Relaxed structures: TbAl3B4O12

In TbAl3B4O12, one O atom in 24 (site 1 of 3) was replaced by P, S or Cl. All runs used one cell of 40 atoms, in which the atoms and the lattice relaxed.

TbAl3B4O12 (R32), spin-polarized, relaxed in PBEsol (VASP):
{"group": "R32", "cell": {"a": 9.316, "c": 7.221}, "sites": [["Al", "9d", 0, 0.5559, 0], ["B", "3b", 0, 0, 0.5], ["B", "9e", 0, 0.4429, 0.5], ["O", "9e", 0, 0.5915, 0.5], ["O", "9e", 0, 0.851, 0.5], ["O", "18f", 0.0334, 0.2173, 0.1885], ["Tb", "3a", 0, 0, 0]]}

TbAl3B4O12 (R32), spin-polarized, relaxed in r2SCAN (VASP):
{"group": "R32", "cell": {"a": 9.298, "c": 7.23}, "sites": [["Al", "9d", 0, 0.5564, 0], ["B", "3b", 0, 0, 0.5], ["B", "9e", 0, 0.4424, 0.5], ["O", "9e", 0, 0.591, 0.5], ["O", "9e", 0, 0.851, 0.5], ["O", "18f", 0.0339, 0.2182, 0.1891], ["Tb", "3a", 0, 0, 0]]}

Cl substituting for O (site 1 of 3) in TbAl3B4O12 (R32), 1 in 24, spin-polarized, relaxed in PBEsol (VASP):
40
Lattice="4.8011 -2.6537 4.8691 -4.8011 -2.6537 4.8691 0 -5.4081 -4.9252" pbc="T T T"
O 0.65 -6.597 -1.304
O -1.441 -5.383 -1.259
B -0.043 -5.383 -1.259
O 0.65 -4.169 -1.214
Al 2.066 -3.546 0.006
Al -2.489 -4.388 0.176
O -0.714 -7.107 1.023
O 1.983 -5.119 1.014
O 2.007 -7.483 1.118
O -1.085 -3.88 1.125
B -2.082 -7.144 1.194
B 2.72 -6.275 1.157
O -2.794 -5.936 1.233
B -0.453 -2.679 1.203
O 0.924 -2.679 1.203
O -2.818 -8.3 1.337
O 4.087 -6.313 1.328
O -1.085 -1.477 1.281
Al 2.312 -9.031 2.174
Al -4.307 -5.357 2.417
Al 2.066 -1.812 2.401
Tb 0.143 -5.356 2.491
O 4.049 -4.363 3.407
O -2.748 -2.382 3.356
O -1.443 -9.28 3.48
B -1.038 -8.037 3.61
Cl 0.799 -8.037 3.61
B 2.7 -4.451 3.635
B -2.101 -3.56 3.64
O 1.875 -3.326 3.575
O -1.443 -6.793 3.74
O -2.926 -4.685 3.7
O 2.053 -5.63 3.92
O -0.752 -3.649 3.868
Tb -4.658 -2.655 4.785
Al 0.494 -2.655 4.858
O 0.729 -6.524 6.081
O -1.407 -5.332 6.072
B -0.011 -5.332 6.072
O 0.729 -4.141 6.064

Cl substituting for O (site 1 of 3) in TbAl3B4O12 (R32), 1 in 24, spin-polarized, relaxed in r2SCAN (VASP):
40
Lattice="4.7931 -2.6473 4.8787 -4.7931 -2.6473 4.8787 0 -5.4068 -4.9413" pbc="T T T"
O 0.653 -6.591 -1.312
O -1.432 -5.379 -1.267
B -0.039 -5.379 -1.267
O 0.653 -4.167 -1.222
Al 2.058 -3.538 0.005
Al -2.488 -4.386 0.171
O -0.715 -7.112 1.011
O 1.983 -5.112 1.008
O 2.012 -7.473 1.116
O -1.091 -3.87 1.115
B -2.077 -7.141 1.186
B 2.716 -6.264 1.16
O -2.781 -5.932 1.23
B -0.457 -2.675 1.204
O 0.918 -2.675 1.204
O -2.81 -8.293 1.338
O 4.078 -6.292 1.335
O -1.091 -1.481 1.293
Al 2.306 -9.019 2.175
Al -4.295 -5.347 2.422
Al 2.058 -1.813 2.403
Tb 0.136 -5.352 2.488
O 4.043 -4.367 3.411
O -2.737 -2.377 3.356
O -1.449 -9.26 3.469
B -1.055 -8.026 3.612
Cl 0.794 -8.026 3.612
B 2.699 -4.447 3.642
B -2.094 -3.551 3.644
O 1.882 -3.32 3.583
O -2.911 -4.678 3.704
O -1.449 -6.792 3.755
O 2.056 -5.62 3.931
O -0.75 -3.631 3.875
Tb -4.658 -2.646 4.798
Al 0.498 -2.65 4.864
O 0.729 -6.512 6.094
O -1.403 -5.323 6.083
B -0.01 -5.323 6.083
O 0.729 -4.133 6.072
